Relaxed structures: MoPt6Pd

In MoPt6Pd, one Pt atom in 24 (next to 4 Pd and 8 Pt) was replaced by Cu, Ga or Au. All runs used one cell of 32 atoms, in which the atoms and the lattice relaxed.

MoPt6Pd (P4/mmm), relaxed in vdW-DF3-opt1 (Quantum ESPRESSO):
{"group": "P4/mmm", "cell": {"a": 3.92, "c": 7.861}, "sites": [["Mo", "1a", 0, 0, 0], ["Pd", "1b", 0, 0, 0.5], ["Pt", "1c", 0.5, 0.5, 0], ["Pt", "1d", 0.5, 0.5, 0.5], ["Pt", "4i", 0, 0.5, 0.2429]]}

MoPt6Pd (P4/mmm), relaxed in r2SCAN+rVV10 (our DFT code):
{"group": "P4/mmm", "cell": {"a": 3.913, "c": 7.839}, "sites": [["Mo", "1a", 0, 0, 0], ["Pd", "1b", 0, 0, 0.5], ["Pt", "1c", 0.5, 0.5, 0], ["Pt", "1d", 0.5, 0.5, 0.5], ["Pt", "4i", 0, 0.5, 0.2429]]}

Cu substituting for Pt (next to 4 Pd and 8 Pt) in MoPt6Pd (P4/mmm), 1 in 24, relaxed in r2SCAN (our DFT code):
{"group": "I4/mmm", "cell": {"a": 7.851, "c": 15.667}, "sites": [["Cu", "2b", 0, 0, 0.5], ["Mo", "8f", 0.25, 0.25, 0.25], ["Pd", "8h", 0.2454, 0.2454, 0.5], ["Pt", "2a", 0, 0, 0], ["Pt", "4c", 0, 0.5, 0], ["Pt", "4d", 0, 0.5, 0.25], ["Pt", "4e", 0, 0, 0.25], ["Pt", "16n", 0, 0.249, 0.3717], ["Pt", "16n", 0, 0.2503, 0.1276]]}

Cu substituting for Pt (next to 4 Pd and 8 Pt) in MoPt6Pd (P4/mmm), 1 in 24, relaxed in PBEsol (our DFT code):
{"group": "I4/mmm", "cell": {"a": 7.801, "c": 15.59}, "sites": [["Cu", "2b", 0, 0, 0.5], ["Mo", "8f", 0.25, 0.25, 0.25], ["Pd", "8h", 0.2461, 0.2461, 0.5], ["Pt", "2a", 0, 0, 0], ["Pt", "4c", 0, 0.5, 0], ["Pt", "4d", 0, 0.5, 0.25], ["Pt", "4e", 0, 0, 0.2502], ["Pt", "16n", 0, 0.2491, 0.3721], ["Pt", "16n", 0, 0.2502, 0.1274]]}

Cu substituting for Pt (next to 4 Pd and 8 Pt) in MoPt6Pd (P4/mmm), 1 in 24, relaxed in vdW-DF3-opt1 (Quantum ESPRESSO):
{"group": "I4/mmm", "cell": {"a": 7.835, "c": 15.654}, "sites": [["Cu", "2b", 0, 0, 0.5], ["Mo", "8f", 0.25, 0.25, 0.25], ["Pd", "8h", 0.2459, 0.2459, 0.5], ["Pt", "2a", 0, 0, 0], ["Pt", "4c", 0, 0.5, 0], ["Pt", "4d", 0, 0.5, 0.25], ["Pt", "4e", 0, 0, 0.2501], ["Pt", "16n", 0, 0.2491, 0.372], ["Pt", "16n", 0, 0.2502, 0.1275]]}

Cu substituting for Pt (next to 4 Pd and 8 Pt) in MoPt6Pd (P4/mmm), 1 in 24, relaxed in r2SCAN+rVV10 (our DFT code):
{"group": "I4/mmm", "cell": {"a": 7.821, "c": 15.611}, "sites": [["Cu", "2b", 0, 0, 0.5], ["Mo", "8f", 0.25, 0.25, 0.25], ["Pd", "8h", 0.2454, 0.2454, 0.5], ["Pt", "2a", 0, 0, 0], ["Pt", "4c", 0, 0.5, 0], ["Pt", "4d", 0, 0.5, 0.25], ["Pt", "4e", 0, 0, 0.25], ["Pt", "16n", 0, 0.2489, 0.3719], ["Pt", "16n", 0, 0.2503, 0.1273]]}

Cu substituting for Pt (next to 4 Pd and 8 Pt) in MoPt6Pd (P4/mmm), 1 in 24, relaxed in HSE06 (our DFT code):
{"group": "I4/mmm", "cell": {"a": 7.836, "c": 15.574}, "sites": [["Cu", "2b", 0, 0, 0.5], ["Mo", "8f", 0.25, 0.25, 0.25], ["Pd", "8h", 0.2447, 0.2447, 0.5], ["Pt", "2a", 0, 0, 0], ["Pt", "4c", 0, 0.5, 0], ["Pt", "4d", 0, 0.5, 0.25], ["Pt", "4e", 0, 0, 0.2496], ["Pt", "16n", 0, 0.2491, 0.3704], ["Pt", "16n", 0, 0.2505, 0.1278]]}

Ga substituting for Pt (next to 4 Pd and 8 Pt) in MoPt6Pd (P4/mmm), 1 in 24, relaxed in r2SCAN (our DFT code):
{"group": "I4/mmm", "cell": {"a": 7.852, "c": 15.719}, "sites": [["Ga", "2b", 0, 0, 0.5], ["Mo", "8f", 0.25, 0.25, 0.25], ["Pd", "8h", 0.2434, 0.2434, 0.5], ["Pt", "2a", 0, 0, 0], ["Pt", "4c", 0, 0.5, 0], ["Pt", "4d", 0, 0.5, 0.25], ["Pt", "4e", 0, 0, 0.2494], ["Pt", "16n", 0, 0.2497, 0.3712], ["Pt", "16n", 0, 0.2501, 0.1274]]}

Ga substituting for Pt (next to 4 Pd and 8 Pt) in MoPt6Pd (P4/mmm), 1 in 24, relaxed in PBEsol (our DFT code):
{"group": "I4/mmm", "cell": {"a": 7.804, "c": 15.641}, "sites": [["Ga", "2b", 0, 0, 0.5], ["Mo", "8f", 0.25, 0.25, 0.25], ["Pd", "8h", 0.2445, 0.2445, 0.5], ["Pt", "2a", 0, 0, 0], ["Pt", "4c", 0, 0.5, 0], ["Pt", "4d", 0, 0.5, 0.25], ["Pt", "4e", 0, 0, 0.2498], ["Pt", "16n", 0, 0.2499, 0.1273], ["Pt", "16n", 0, 0.2499, 0.3716]]}

Ga substituting for Pt (next to 4 Pd and 8 Pt) in MoPt6Pd (P4/mmm), 1 in 24, relaxed in vdW-DF3-opt1 (Quantum ESPRESSO):
{"group": "I4/mmm", "cell": {"a": 7.838, "c": 15.704}, "sites": [["Ga", "2b", 0, 0, 0.5], ["Mo", "8f", 0.25, 0.25, 0.25], ["Pd", "8h", 0.2443, 0.2443, 0.5], ["Pt", "2a", 0, 0, 0], ["Pt", "4c", 0, 0.5, 0], ["Pt", "4d", 0, 0.5, 0.25], ["Pt", "4e", 0, 0, 0.2497], ["Pt", "16n", 0, 0.2499, 0.3715], ["Pt", "16n", 0, 0.2499, 0.1274]]}

Ga substituting for Pt (next to 4 Pd and 8 Pt) in MoPt6Pd (P4/mmm), 1 in 24, relaxed in r2SCAN+rVV10 (our DFT code):
{"group": "I4/mmm", "cell": {"a": 7.822, "c": 15.664}, "sites": [["Ga", "2b", 0, 0, 0.5], ["Mo", "8f", 0.25, 0.25, 0.25], ["Pd", "8h", 0.2437, 0.2437, 0.5], ["Pt", "2a", 0, 0, 0], ["Pt", "4c", 0, 0.5, 0], ["Pt", "4d", 0, 0.5, 0.25], ["Pt", "4e", 0, 0, 0.2494], ["Pt", "16n", 0, 0.2496, 0.3715], ["Pt", "16n", 0, 0.2501, 0.1272]]}

Ga substituting for Pt (next to 4 Pd and 8 Pt) in MoPt6Pd (P4/mmm), 1 in 24, relaxed in HSE06 (our DFT code):
{"group": "I4/mmm", "cell": {"a": 7.825, "c": 15.667}, "sites": [["Ga", "2b", 0, 0, 0.5], ["Mo", "8f", 0.25, 0.25, 0.25], ["Pd", "8h", 0.2425, 0.2425, 0.5], ["Pt", "2a", 0, 0, 0], ["Pt", "4c", 0, 0.5, 0], ["Pt", "4d", 0, 0.5, 0.25], ["Pt", "4e", 0, 0, 0.2487], ["Pt", "16n", 0, 0.2494, 0.3703], ["Pt", "16n", 0, 0.2503, 0.1277]]}

Au substituting for Pt (next to 4 Pd and 8 Pt) in MoPt6Pd (P4/mmm), 1 in 24, relaxed in r2SCAN (our DFT code):
{"group": "I4/mmm", "cell": {"a": 7.872, "c": 15.744}, "sites": [["Au", "2b", 0, 0, 0.5], ["Mo", "8f", 0.25, 0.25, 0.25], ["Pd", "8h", 0.2487, 0.2487, 0], ["Pt", "2a", 0, 0, 0], ["Pt", "4c", 0, 0.5, 0], ["Pt", "4d", 0, 0.5, 0.25], ["Pt", "4e", 0, 0, 0.2508], ["Pt", "16n", 0, 0.2496, 0.1288], ["Pt", "16n", 0, 0.2517, 0.3703]]}

Au substituting for Pt (next to 4 Pd and 8 Pt) in MoPt6Pd (P4/mmm), 1 in 24, relaxed in PBEsol (our DFT code):
{"group": "I4/mmm", "cell": {"a": 7.821, "c": 15.665}, "sites": [["Au", "2b", 0, 0, 0.5], ["Mo", "8f", 0.25, 0.25, 0.25], ["Pd", "8h", 0.2488, 0.2488, 0], ["Pt", "2a", 0, 0, 0], ["Pt", "4c", 0, 0.5, 0], ["Pt", "4d", 0, 0.5, 0.25], ["Pt", "4e", 0, 0, 0.2508], ["Pt", "16n", 0, 0.2495, 0.1284], ["Pt", "16n", 0, 0.2517, 0.3708]]}

Au substituting for Pt (next to 4 Pd and 8 Pt) in MoPt6Pd (P4/mmm), 1 in 24, relaxed in vdW-DF3-opt1 (Quantum ESPRESSO):
{"group": "I4/mmm", "cell": {"a": 7.855, "c": 15.732}, "sites": [["Au", "2b", 0, 0, 0.5], ["Mo", "8f", 0.25, 0.25, 0.25], ["Pd", "8h", 0.2487, 0.2487, 0], ["Pt", "2a", 0, 0, 0], ["Pt", "4c", 0, 0.5, 0], ["Pt", "4d", 0, 0.5, 0.25], ["Pt", "4e", 0, 0, 0.2508], ["Pt", "16n", 0, 0.2495, 0.1286], ["Pt", "16n", 0, 0.2517, 0.3706]]}

Au substituting for Pt (next to 4 Pd and 8 Pt) in MoPt6Pd (P4/mmm), 1 in 24, relaxed in r2SCAN+rVV10 (our DFT code):
{"group": "I4/mmm", "cell": {"a": 7.842, "c": 15.686}, "sites": [["Au", "2b", 0, 0, 0.5], ["Mo", "8f", 0.25, 0.25, 0.25], ["Pd", "8h", 0.2488, 0.2488, 0], ["Pt", "2a", 0, 0, 0], ["Pt", "4c", 0, 0.5, 0], ["Pt", "4d", 0, 0.5, 0.25], ["Pt", "4e", 0, 0, 0.2507], ["Pt", "16n", 0, 0.2496, 0.1285], ["Pt", "16n", 0, 0.2517, 0.3706]]}

Au substituting for Pt (next to 4 Pd and 8 Pt) in MoPt6Pd (P4/mmm), 1 in 24, relaxed in HSE06 (our DFT code):
{"group": "I4/mmm", "cell": {"a": 7.855, "c": 15.659}, "sites": [["Au", "2b", 0, 0, 0.5], ["Mo", "8f", 0.25, 0.25, 0.25], ["Pd", "8h", 0.2484, 0.2484, 0], ["Pt", "2a", 0, 0, 0], ["Pt", "4c", 0, 0.5, 0], ["Pt", "4d", 0, 0.5, 0.25], ["Pt", "4e", 0, 0, 0.251], ["Pt", "16n", 0, 0.2495, 0.1297], ["Pt", "16n", 0, 0.2518, 0.3694]]}
